Crystal record: LiAuTaBr6 (R3)

LiAuTaBr6 was derived from AgAuReCl6 (R3; itself made from ReAg2Cl6 by substitution) by replacing Ag by Li, then replacing Re by Ta, then replacing Cl by Br.

We optimised the atoms and lattice with plane-wave rev-vdW-DF2 in VASP, keeping the symmetry.

Computing times, on virtual CPUs of a shared server
Method | k-points | One run
rev-vdW-DF2 (VASP) | 6×6×6 | not given
MS2 (GPAW) | 6×6×6 | 5.2 min on 8 CPUs
One run is the wall time to compute the 9-atom cell from scratch, at fixed geometry with those k-points, plus any analysis of its bands, orbitals and charges, which differs between methods.

The density of states is a broadened average over interpolated bands, and can be 20% or more from the value at the Fermi level itself. The formation energy's elemental references include the Br2 molecule.

Trigonal, R3 (No. 146, hexagonal axes), with a = 6.768 Å, c = 18.374 Å
Br 9b (0.2875, 0.3433, 0.0923), 9b (0.0133, 0.3601, 0.2550)
Li 3a (0, 0, 0.1880)
Ta 3a (0, 0, 0.5134)
Au 3a (0, 0, 0.7567)

Formation energy (eV/atom): rev-vdW-DF2 gives −0.992
Volume per atom (Å³): rev-vdW-DF2 gives 26.99
Density of states at E_F (states/eV per atom): rev-vdW-DF2 gives 0.63

It has no band gap in rev-vdW-DF2, and the states at the Fermi level are mainly Ta d.